YGaIn2N4 (P2/m)

This crystal was built from YScIn2N4 (Cmmm; itself made from ScN by substitution) by rearranging the Sc and In atoms into a pattern of space group P2/m, then replacing Sc by Ga.

The geometry is from PBEsol (VASP, 520 eV cutoff) under symmetry constraints. Values from the machine-learned potential PET-MAD-S 1.6 follow a separate relaxation.

Computing times, on virtual CPUs of a shared server
Method | k-points | One run
PBEsol (VASP) | 7×11×7 | 3.2 min on 2 CPUs
PET-MAD-S 1.6 | n/a | under 1 s on 1 CPU
One run is the wall time to compute the 8-atom cell from scratch, at fixed geometry with those k-points, plus any analysis of its bands, orbitals and charges, which differs between methods.

A machine-learned potential finds that this structure, once disturbed, distorts and gains at least 54 meV per atom.

The crystal is monoclinic (P2/m). Its primitive cell in JSON:
{"lattice_angstrom": [[5.6785, 0.0, 0.035], [0.0, 3.2651, 0.0], [-1.9744, 0.0, 5.3401]], "species": ["N", "N", "N", "N", "In", "In", "Y", "Ga"], "fractional": [[0.2355, 0.0, 0.2569], [0.2777, 0.5, 0.7862], [0.7223, 0.5, 0.2138], [0.7645, 0.0, 0.7431], [0.0, 0.5, 0.0], [0.0, 0.0, 0.5], [0.5, 0.5, 0.5], [0.5, 0.0, 0.0]]}

Property | PBEsol | PET-MAD-S 1.6
Band gap (eV) | 0.03 | n/a
Formation energy (eV/atom) | −0.380 | −0.456
Volume per atom (Å³) | 12.40 | 12.43
Bulk modulus (GPa) | n/a | 167

At 0 K, PET-MAD-S 1.6 finds it unstable, with imaginary vibration at the zone centre (down to 60i cm⁻¹).